Relaxed structures from a DFT study of Pb on Si's site in Si (Fd-3m)

They can include metastable forms and reference structures, such as a clean host or a free molecule. Learned potentials proposed many of the starting structures, and made any amorphous part.

A periodic cell (PbSi53), relaxed in r2SCAN:
54
Lattice="8.1665 -8.1665 0 8.1665 0 8.1665 0 -8.1665 8.1665" pbc="T T T"
Si 4.765 -3.401 2.029
Si 7.395 -6.038 2.133
Si 2.131 -0.769 2.132
Si 8.845 -10.221 3.417
Si 6.112 -7.489 3.418
Si 3.403 -4.762 3.402
Si 7.488 -8.846 4.76
Si 4.769 -6.128 4.752
Si 10.208 -6.125 4.76
Si 2.038 -3.396 4.753
Si 7.493 -3.406 4.752
Si 4.761 -0.673 4.753
Si 8.856 -12.905 6.101
Si 6.126 -10.208 6.132
Si 11.569 -10.205 6.125
Si 3.429 -7.479 6.102
Si 8.847 -7.485 6.126
Si 6.127 -4.764 6.124
Si 2.169 -5.999 7.366
Si 7.367 -0.797 7.374
Si 7.492 -11.572 7.486
Si 4.763 -8.842 7.486
Si 10.208 -8.845 7.48
Si 7.487 -6.124 7.481
Si 12.932 -6.128 7.485
Si 4.766 -3.401 7.482
Si 10.204 -3.397 7.486
Pb 8.854 -15.645 8.806
Si 8.848 -10.205 8.848
Si 6.129 -7.485 8.849
Si 11.567 -7.486 8.848
Si 8.847 -4.764 8.848
Si 6.106 -12.913 8.854
Si 11.593 -12.907 8.851
Si 3.422 -10.225 8.855
Si 14.271 -10.227 8.852
Si 10.206 -11.569 10.202
Si 7.487 -8.847 10.204
Si 12.929 -8.844 10.203
Si 4.766 -6.126 10.202
Si 10.209 -6.123 10.203
Si 7.488 -3.402 10.202
Si 11.583 -15.65 11.584
Si 8.848 -12.918 11.585
Si 14.294 -12.931 11.575
Si 6.125 -10.207 11.57
Si 11.567 -10.207 11.574
Si 8.848 -7.485 11.568
Si 12.931 -11.568 12.93
Si 10.204 -8.842 12.93
Si 7.491 -6.129 12.93
Si 14.268 -15.658 14.271
Si 11.568 -12.929 14.299
Si 8.838 -10.231 14.269

A periodic cell (PbSi53, charge +2), relaxed in r2SCAN:
54
Lattice="8.1665 -8.1665 0 8.1665 0 8.1665 0 -8.1665 8.1665" pbc="T T T"
Si 4.764 -3.402 2.053
Si 7.383 -6.024 2.192
Si 2.144 -0.781 2.191
Si 8.828 -10.229 3.414
Si 6.103 -7.505 3.414
Si 3.395 -4.771 3.379
Si 7.487 -8.847 4.784
Si 4.765 -6.118 4.762
Si 10.208 -6.124 4.784
Si 2.048 -3.403 4.763
Si 7.482 -3.398 4.765
Si 4.766 -0.684 4.765
Si 8.848 -12.905 6.086
Si 6.123 -10.21 6.127
Si 11.569 -10.207 6.114
Si 3.428 -7.483 6.086
Si 8.846 -7.486 6.122
Si 6.126 -4.763 6.113
Si 2.181 -5.989 7.375
Si 7.356 -0.807 7.387
Si 7.502 -11.564 7.491
Si 4.77 -8.83 7.49
Si 10.209 -8.848 7.485
Si 7.485 -6.122 7.485
Si 12.925 -6.139 7.492
Si 4.767 -3.4 7.49
Si 10.194 -3.406 7.492
Pb 8.854 -15.644 8.774
Si 6.118 -12.924 8.811
Si 11.598 -12.901 8.849
Si 3.41 -10.212 8.811
Si 8.854 -10.203 8.841
Si 6.131 -7.479 8.841
Si 11.564 -7.493 8.84
Si 8.84 -4.767 8.84
Si 14.266 -10.233 8.851
Si 10.21 -11.56 10.208
Si 7.493 -8.84 10.201
Si 12.921 -8.848 10.209
Si 4.774 -6.122 10.208
Si 10.202 -6.13 10.2
Si 7.485 -3.411 10.209
Si 6.132 -10.2 11.546
Si 11.592 -15.634 11.581
Si 8.865 -12.908 11.582
Si 14.291 -12.93 11.572
Si 11.568 -10.208 11.571
Si 8.848 -7.485 11.557
Si 12.931 -11.568 12.942
Si 10.202 -8.839 12.932
Si 7.494 -6.131 12.932
Si 14.268 -15.653 14.254
Si 11.571 -12.928 14.293
Si 8.847 -10.23 14.254

A periodic cell (PbSi53, charge +1, atomic moments summing to 0.5 μB), relaxed in r2SCAN:
54
Lattice="8.1665 -8.1665 0 8.1665 0 8.1665 0 -8.1665 8.1665" pbc="T T T"
Si 4.765 -3.402 2.043
Si 7.387 -6.029 2.164
Si 2.139 -0.776 2.164
Si 8.836 -10.226 3.416
Si 6.107 -7.498 3.416
Si 3.399 -4.767 3.39
Si 7.487 -8.847 4.772
Si 4.768 -6.122 4.756
Si 10.208 -6.125 4.773
Si 2.044 -3.399 4.757
Si 7.486 -3.403 4.758
Si 4.763 -0.68 4.758
Si 8.852 -12.903 6.093
Si 6.124 -10.209 6.131
Si 11.569 -10.206 6.12
Si 3.43 -7.481 6.093
Si 8.846 -7.486 6.125
Si 6.126 -4.764 6.119
Si 2.178 -5.991 7.369
Si 7.359 -0.805 7.378
Si 7.498 -11.567 7.488
Si 4.768 -8.835 7.488
Si 10.209 -8.847 7.482
Si 7.486 -6.123 7.483
Si 12.927 -6.135 7.488
Si 4.767 -3.4 7.484
Si 10.197 -3.403 7.489
Pb 8.853 -15.646 8.785
Si 6.111 -12.917 8.83
Si 3.418 -10.22 8.83
Si 8.852 -10.204 8.846
Si 6.13 -7.481 8.846
Si 11.565 -7.491 8.846
Si 8.843 -4.766 8.846
Si 11.597 -12.903 8.851
Si 14.268 -10.231 8.853
Si 10.209 -11.564 10.206
Si 7.49 -8.843 10.202
Si 12.924 -8.848 10.207
Si 4.771 -6.123 10.205
Si 10.206 -6.127 10.201
Si 7.485 -3.407 10.206
Si 11.589 -15.641 11.583
Si 8.857 -12.912 11.584
Si 14.292 -12.93 11.576
Si 6.129 -10.203 11.558
Si 11.568 -10.207 11.576
Si 8.848 -7.485 11.563
Si 12.931 -11.568 12.937
Si 10.202 -8.839 12.931
Si 7.493 -6.13 12.931
Si 14.267 -15.656 14.261
Si 11.57 -12.928 14.296
Si 8.843 -10.232 14.26

A periodic cell (PbSi127, charge +1, atomic moments summing to 0.5 μB), relaxed in r2SCAN:
128
Lattice="10.8887 -10.8887 0 10.8887 0 10.8887 0 -10.8887 10.8887" pbc="T T T"
Si 7.473 -6.112 2.041
Si 4.777 -3.416 2.041
Si 10.089 -8.728 2.172
Si 2.161 -0.799 2.172
Si 11.564 -12.963 3.432
Si 8.814 -10.214 3.432
Si 6.124 -7.486 3.397
Si 3.402 -4.765 3.397
Si 10.212 -11.566 4.772
Si 7.469 -8.847 4.779
Si 12.928 -8.85 4.772
Si 4.761 -6.128 4.762
Si 10.209 -6.107 4.78
Si 2.042 -3.419 4.78
Si 7.488 -3.4 4.762
Si 4.781 -0.68 4.78
Si 11.57 -15.651 6.121
Si 8.847 -12.93 6.124
Si 14.293 -12.932 6.12
Si 6.126 -10.206 6.121
Si 11.569 -10.208 6.131
Si 3.402 -7.487 6.119
Si 8.845 -7.484 6.12
Si 6.124 -4.764 6.116
Si 10.21 -14.293 7.484
Si 7.485 -11.567 7.484
Si 12.934 -11.572 7.487
Si 4.78 -8.847 7.469
Si 10.205 -8.843 7.487
Si 15.654 -8.849 7.485
Si 2.042 -6.109 7.469
Si 7.486 -6.124 7.486
Si 12.929 -6.123 7.485
Si 4.765 -3.403 7.486
Si 10.209 -3.418 7.468
Si 7.47 -0.68 7.468
Si 11.57 -18.342 8.809
Si 8.848 -15.652 8.843
Si 14.292 -15.651 8.842
Si 6.126 -12.929 8.843
Si 11.569 -12.93 8.843
Si 17.013 -12.931 8.842
Si 3.436 -10.207 8.809
Si 8.847 -10.208 8.842
Si 14.292 -10.208 8.843
Si 6.126 -7.485 8.842
Si 11.57 -7.485 8.843
Si 8.846 -4.764 8.842
Si 2.17 -8.719 10.087
Si 10.081 -0.807 10.089
Si 10.215 -17.007 10.211
Si 7.487 -14.291 10.207
Si 12.934 -14.287 10.205
Si 4.771 -11.562 10.211
Si 10.208 -11.569 10.207
Si 15.65 -11.572 10.205
Si 18.368 -8.854 10.21
Si 7.49 -8.844 10.205
Si 12.93 -8.847 10.207
Si 4.78 -6.109 10.207
Si 10.205 -6.127 10.205
Si 15.652 -6.125 10.208
Si 7.47 -3.419 10.208
Si 12.924 -3.408 10.21
Pb 11.57 -21.096 11.564
Si 8.82 -18.349 11.56
Si 14.326 -18.34 11.57
Si 6.125 -15.652 11.56
Si 17.013 -15.653 11.56
Si 11.571 -15.642 11.565
Si 3.429 -12.956 11.56
Si 19.701 -12.965 11.57
Si 8.847 -12.931 11.565
Si 14.293 -12.932 11.568
Si 6.135 -10.206 11.565
Si 11.569 -10.209 11.566
Si 17.003 -10.21 11.565
Si 8.845 -7.484 11.568
Si 14.291 -7.486 11.565
Si 11.568 -4.774 11.565
Si 12.928 -17.006 12.926
Si 10.208 -14.288 12.931
Si 15.656 -14.294 12.928
Si 7.49 -11.57 12.931
Si 12.931 -11.57 12.929
Si 18.367 -11.567 12.926
Si 4.772 -8.849 12.926
Si 10.208 -8.847 12.929
Si 15.649 -8.846 12.93
Si 7.483 -6.121 12.928
Si 12.931 -6.128 12.931
Si 10.211 -3.41 12.926
Si 14.325 -21.091 14.32
Si 17.014 -18.373 14.289
Si 11.574 -18.341 14.321
Si 8.847 -15.651 14.286
Si 14.293 -15.652 14.289
Si 19.735 -15.653 14.289
Si 6.126 -12.93 14.286
Si 11.572 -12.932 14.289
Si 17.013 -12.931 14.289
Si 8.845 -10.205 14.289
Si 14.293 -10.211 14.288
Si 11.567 -7.484 14.288
Si 10.207 -11.57 15.646
Si 12.932 -8.846 15.646
Si 15.652 -17.014 15.654
Si 12.931 -14.293 15.653
Si 18.376 -14.29 15.653
Si 15.655 -11.568 15.654
Si 7.484 -8.846 15.654
Si 10.209 -6.122 15.654
Si 17.013 -21.097 17.009
Si 14.292 -18.375 17.013
Si 19.735 -18.373 17.01
Si 11.569 -15.653 17.009
Si 17.014 -15.652 17.01
Si 8.848 -12.929 17.007
Si 14.293 -12.931 17.01
Si 11.569 -10.208 16.999
Si 18.374 -17.013 18.376
Si 15.653 -14.292 18.376
Si 12.926 -11.565 18.368
Si 10.213 -8.851 18.368
Si 19.703 -21.098 19.697
Si 17.013 -18.376 19.732
Si 14.29 -15.653 19.732
Si 11.568 -12.963 19.697

A periodic cell (PbSi127), relaxed in r2SCAN:
128
Lattice="10.8887 -10.8887 0 10.8887 0 10.8887 0 -10.8887 10.8887" pbc="T T T"
Si 7.468 -6.106 2.041
Si 4.782 -3.421 2.041
Si 10.085 -8.722 2.162
Si 2.168 -0.805 2.164
Si 11.571 -12.962 3.435
Si 8.815 -10.205 3.435
Si 6.121 -7.485 3.401
Si 3.404 -4.767 3.401
Si 10.209 -11.568 4.765
Si 7.469 -8.844 4.78
Si 12.929 -8.848 4.765
Si 4.764 -6.125 4.764
Si 10.205 -6.107 4.781
Si 2.045 -3.42 4.779
Si 7.485 -3.403 4.764
Si 4.782 -0.684 4.78
Si 11.563 -15.649 6.12
Si 8.847 -12.931 6.125
Si 14.291 -12.93 6.128
Si 6.128 -10.215 6.12
Si 11.569 -10.208 6.125
Si 3.404 -7.484 6.123
Si 8.846 -7.486 6.128
Si 6.124 -4.764 6.125
Si 10.208 -14.29 7.489
Si 7.488 -11.57 7.489
Si 12.93 -11.569 7.486
Si 4.785 -8.849 7.463
Si 10.208 -8.848 7.486
Si 15.65 -8.847 7.488
Si 2.04 -6.103 7.463
Si 7.486 -6.125 7.486
Si 12.93 -6.127 7.489
Si 4.764 -3.403 7.486
Si 10.209 -3.424 7.464
Si 7.465 -0.68 7.464
Si 11.572 -18.34 8.812
Si 8.846 -15.652 8.847
Si 14.291 -15.651 8.845
Si 6.125 -12.931 8.848
Si 11.57 -12.929 8.848
Si 17.011 -12.93 8.845
Si 3.438 -10.204 8.812
Si 8.848 -10.207 8.849
Si 14.289 -10.209 8.848
Si 6.125 -7.486 8.845
Si 11.568 -7.488 8.848
Si 8.847 -4.766 8.845
Si 2.16 -8.728 10.086
Si 10.088 -0.8 10.083
Si 10.211 -17.011 10.209
Si 7.488 -14.289 10.21
Si 12.931 -14.292 10.207
Si 4.766 -11.566 10.209
Si 10.208 -11.569 10.208
Si 15.652 -11.57 10.207
Si 7.486 -8.846 10.207
Si 12.93 -8.847 10.209
Si 18.372 -8.849 10.208
Si 4.785 -6.104 10.207
Si 10.208 -6.125 10.207
Si 15.65 -6.127 10.209
Si 7.466 -3.423 10.206
Si 12.927 -3.406 10.209
Pb 11.569 -21.099 11.571
Si 8.812 -18.34 11.568
Si 14.325 -18.341 11.562
Si 6.124 -15.653 11.564
Si 11.571 -15.651 11.568
Si 17.014 -15.652 11.577
Si 3.437 -12.965 11.568
Si 19.702 -12.963 11.562
Si 8.848 -12.928 11.571
Si 14.289 -12.928 11.568
Si 6.126 -10.206 11.568
Si 11.569 -10.208 11.568
Si 17.012 -10.21 11.568
Si 8.849 -7.488 11.567
Si 14.29 -7.488 11.571
Si 11.567 -4.765 11.569
Si 12.93 -17.014 12.928
Si 10.209 -14.292 12.929
Si 15.648 -14.288 12.931
Si 7.485 -11.568 12.929
Si 12.929 -11.569 12.93
Si 18.375 -11.569 12.928
Si 4.763 -8.847 12.928
Si 10.209 -8.848 12.929
Si 15.653 -8.849 12.929
Si 7.489 -6.129 12.931
Si 12.929 -6.125 12.929
Si 10.208 -3.402 12.928
Si 14.325 -21.098 14.325
Si 17.014 -18.376 14.291
Si 11.567 -18.341 14.325
Si 14.29 -15.652 14.292
Si 19.736 -15.653 14.292
Si 8.846 -15.649 14.29
Si 6.129 -12.932 14.29
Si 11.567 -12.928 14.289
Si 17.013 -12.929 14.292
Si 8.85 -10.21 14.289
Si 14.288 -10.206 14.289
Si 11.571 -7.489 14.289
Si 12.929 -14.288 15.649
Si 15.648 -11.569 15.649
Si 7.489 -8.849 15.649
Si 10.209 -6.129 15.65
Si 15.652 -17.014 15.651
Si 18.375 -14.291 15.651
Si 10.208 -11.569 15.653
Si 12.931 -8.847 15.654
Si 17.01 -21.091 17.01
Si 14.292 -18.374 17.014
Si 19.736 -18.376 17.013
Si 11.575 -15.656 17.01
Si 17.013 -15.653 17.013
Si 8.846 -12.931 17.011
Si 14.29 -12.929 17.013
Si 11.569 -10.208 17.011
Si 18.376 -17.015 18.375
Si 15.652 -14.29 18.375
Si 12.928 -11.566 18.374
Si 10.211 -8.849 18.374
Si 19.7 -21.1 19.7
Si 17.012 -18.374 19.735
Si 14.292 -15.653 19.735
Si 11.566 -12.966 19.7

A periodic cell (PbSi53, charge +1, net moment 1 μB), relaxed in HSE06:
54
Lattice="8.1665 -8.1665 0 8.1665 0 8.1665 0 -8.1665 8.1665" pbc="T T T"
Si 4.764 -3.402 2.047
Si 7.379 -6.021 2.18
Si 2.148 -0.784 2.18
Si 8.83 -10.231 3.422
Si 6.1 -7.504 3.422
Si 3.399 -4.768 3.391
Si 7.489 -8.844 4.776
Si 4.767 -6.119 4.757
Si 10.206 -6.126 4.776
Si 2.048 -3.4 4.757
Si 7.482 -3.402 4.759
Si 4.764 -0.685 4.758
Si 8.847 -12.9 6.09
Si 6.124 -10.209 6.126
Si 11.569 -10.207 6.119
Si 3.433 -7.487 6.09
Si 8.848 -7.486 6.131
Si 6.125 -4.763 6.12
Si 2.187 -5.982 7.36
Si 7.348 -0.815 7.368
Si 7.497 -11.562 7.487
Si 4.773 -8.836 7.487
Si 10.211 -8.849 7.482
Si 7.485 -6.122 7.481
Si 12.924 -6.134 7.487
Si 4.765 -3.4 7.48
Si 10.199 -3.407 7.487
Pb 8.854 -15.646 8.788
Si 6.11 -12.915 8.826
Si 3.418 -10.221 8.826
Si 8.85 -10.201 8.845
Si 6.133 -7.481 8.845
Si 11.562 -7.488 8.845
Si 8.844 -4.77 8.845
Si 11.602 -12.898 8.857
Si 14.262 -10.237 8.858
Si 10.209 -11.558 10.204
Si 7.49 -8.843 10.202
Si 12.919 -8.846 10.203
Si 4.775 -6.124 10.204
Si 10.206 -6.126 10.203
Si 7.487 -3.412 10.204
Si 11.595 -15.635 11.589
Si 8.863 -12.905 11.589
Si 14.291 -12.929 11.574
Si 6.13 -10.203 11.557
Si 11.57 -10.209 11.575
Si 8.847 -7.485 11.562
Si 12.931 -11.569 12.934
Si 10.204 -8.841 12.925
Si 7.492 -6.128 12.925
Si 14.263 -15.65 14.257
Si 11.57 -12.929 14.293
Si 8.848 -10.235 14.257

A periodic cell (PbSi53), relaxed in HSE06:
54
Lattice="8.1665 -8.1665 0 8.1665 0 8.1665 0 -8.1665 8.1665" pbc="T T T"
Si 4.764 -3.401 2.037
Si 7.382 -6.023 2.147
Si 2.146 -0.782 2.148
Si 8.841 -10.226 3.424
Si 6.105 -7.494 3.424
Si 3.403 -4.764 3.402
Si 7.489 -8.843 4.764
Si 4.77 -6.122 4.752
Si 10.206 -6.126 4.762
Si 2.044 -3.397 4.751
Si 7.485 -3.405 4.754
Si 4.762 -0.682 4.753
Si 8.851 -12.898 6.096
Si 6.125 -10.208 6.128
Si 11.569 -10.207 6.125
Si 3.435 -7.484 6.097
Si 8.848 -7.486 6.131
Si 6.125 -4.763 6.126
Si 2.179 -5.989 7.353
Si 7.354 -0.809 7.359
Si 7.489 -11.567 7.485
Si 4.768 -8.843 7.485
Si 10.21 -8.848 7.48
Si 7.486 -6.123 7.479
Si 12.928 -6.126 7.485
Si 4.765 -3.399 7.477
Si 10.206 -3.404 7.485
Pb 8.852 -15.648 8.811
Si 8.847 -10.204 8.848
Si 6.13 -7.484 8.848
Si 11.564 -7.484 8.848
Si 8.847 -4.768 8.848
Si 6.101 -12.906 8.852
Si 11.598 -12.902 8.855
Si 3.427 -10.23 8.851
Si 14.266 -10.233 8.857
Si 10.207 -11.564 10.202
Si 7.487 -8.846 10.203
Si 12.925 -8.844 10.201
Si 4.769 -6.126 10.202
Si 10.209 -6.123 10.204
Si 7.49 -3.406 10.202
Si 11.591 -15.646 11.593
Si 8.851 -12.909 11.591
Si 14.292 -12.93 11.575
Si 6.127 -10.207 11.568
Si 11.569 -10.207 11.575
Si 8.847 -7.485 11.566
Si 12.931 -11.569 12.928
Si 10.204 -8.842 12.925
Si 7.491 -6.127 12.926
Si 14.261 -15.652 14.264
Si 11.569 -12.93 14.294
Si 8.845 -10.237 14.265

A periodic cell (PbSi53, charge +1, net moment 1 μB), relaxed in DD-RSH-CAM:
54
Lattice="8.1665 -8.1665 0 8.1665 0 8.1665 0 -8.1665 8.1665" pbc="T T T"
Si 4.764 -3.402 2.046
Si 7.374 -6.016 2.183
Si 2.153 -0.789 2.183
Si 8.83 -10.232 3.423
Si 6.099 -7.504 3.423
Si 3.399 -4.767 3.391
Si 7.489 -8.844 4.776
Si 4.767 -6.118 4.757
Si 10.206 -6.125 4.776
Si 2.048 -3.4 4.756
Si 7.481 -3.402 4.758
Si 4.764 -0.685 4.758
Si 8.846 -12.898 6.088
Si 6.124 -10.209 6.127
Si 11.569 -10.207 6.119
Si 3.435 -7.487 6.089
Si 8.848 -7.486 6.13
Si 6.125 -4.763 6.12
Si 2.193 -5.975 7.354
Si 7.342 -0.821 7.363
Si 7.496 -11.562 7.487
Si 4.772 -8.836 7.487
Si 10.211 -8.849 7.482
Si 7.485 -6.122 7.481
Si 12.924 -6.133 7.487
Si 4.765 -3.4 7.479
Si 10.199 -3.407 7.487
Pb 8.854 -15.646 8.79
Si 6.109 -12.914 8.827
Si 3.42 -10.222 8.827
Si 8.85 -10.201 8.845
Si 6.133 -7.482 8.845
Si 11.562 -7.488 8.845
Si 8.845 -4.77 8.845
Si 11.604 -12.897 8.858
Si 14.26 -10.239 8.86
Si 10.209 -11.558 10.204
Si 7.49 -8.843 10.202
Si 12.919 -8.846 10.204
Si 4.776 -6.124 10.204
Si 10.206 -6.126 10.203
Si 7.487 -3.412 10.204
Si 11.596 -15.635 11.59
Si 8.863 -12.904 11.59
Si 14.291 -12.929 11.575
Si 6.13 -10.204 11.557
Si 11.57 -10.209 11.575
Si 8.847 -7.485 11.562
Si 12.931 -11.569 12.935
Si 10.204 -8.841 12.926
Si 7.492 -6.128 12.926
Si 14.262 -15.65 14.256
Si 11.57 -12.929 14.293
Si 8.848 -10.237 14.256

A periodic cell (PbSi53), relaxed in DD-RSH-CAM:
54
Lattice="8.1665 -8.1665 0 8.1665 0 8.1665 0 -8.1665 8.1665" pbc="T T T"
Si 4.765 -3.401 2.031
Si 7.386 -6.028 2.144
Si 2.141 -0.777 2.144
Si 8.842 -10.223 3.421
Si 6.108 -7.492 3.422
Si 3.404 -4.762 3.404
Si 7.488 -8.845 4.762
Si 4.769 -6.127 4.752
Si 10.207 -6.125 4.761
Si 2.04 -3.396 4.752
Si 7.49 -3.406 4.753
Si 4.761 -0.676 4.753
Si 8.852 -12.901 6.099
Si 6.126 -10.208 6.13
Si 11.57 -10.207 6.125
Si 3.432 -7.482 6.1
Si 8.847 -7.485 6.129
Si 6.125 -4.763 6.125
Si 2.18 -5.988 7.355
Si 7.355 -0.809 7.363
Si 7.49 -11.569 7.485
Si 4.765 -8.843 7.485
Si 10.21 -8.847 7.479
Si 7.486 -6.122 7.479
Si 12.93 -6.127 7.485
Si 4.766 -3.401 7.481
Si 10.206 -3.4 7.485
Pb 8.853 -15.646 8.806
Si 8.848 -10.204 8.848
Si 6.13 -7.485 8.848
Si 11.566 -7.485 8.848
Si 8.848 -4.766 8.848
Si 6.104 -12.91 8.854
Si 11.596 -12.904 8.856
Si 3.424 -10.227 8.854
Si 14.267 -10.231 8.857
Si 10.206 -11.566 10.202
Si 7.486 -8.847 10.204
Si 12.927 -8.844 10.202
Si 4.769 -6.127 10.201
Si 10.21 -6.122 10.204
Si 7.489 -3.404 10.202
Si 11.587 -15.647 11.589
Si 8.851 -12.914 11.589
Si 14.294 -12.931 11.575
Si 6.125 -10.208 11.571
Si 11.567 -10.206 11.574
Si 8.848 -7.485 11.567
Si 12.931 -11.568 12.928
Si 10.204 -8.842 12.927
Si 7.491 -6.128 12.927
Si 14.264 -15.655 14.268
Si 11.569 -12.929 14.297
Si 8.842 -10.234 14.267
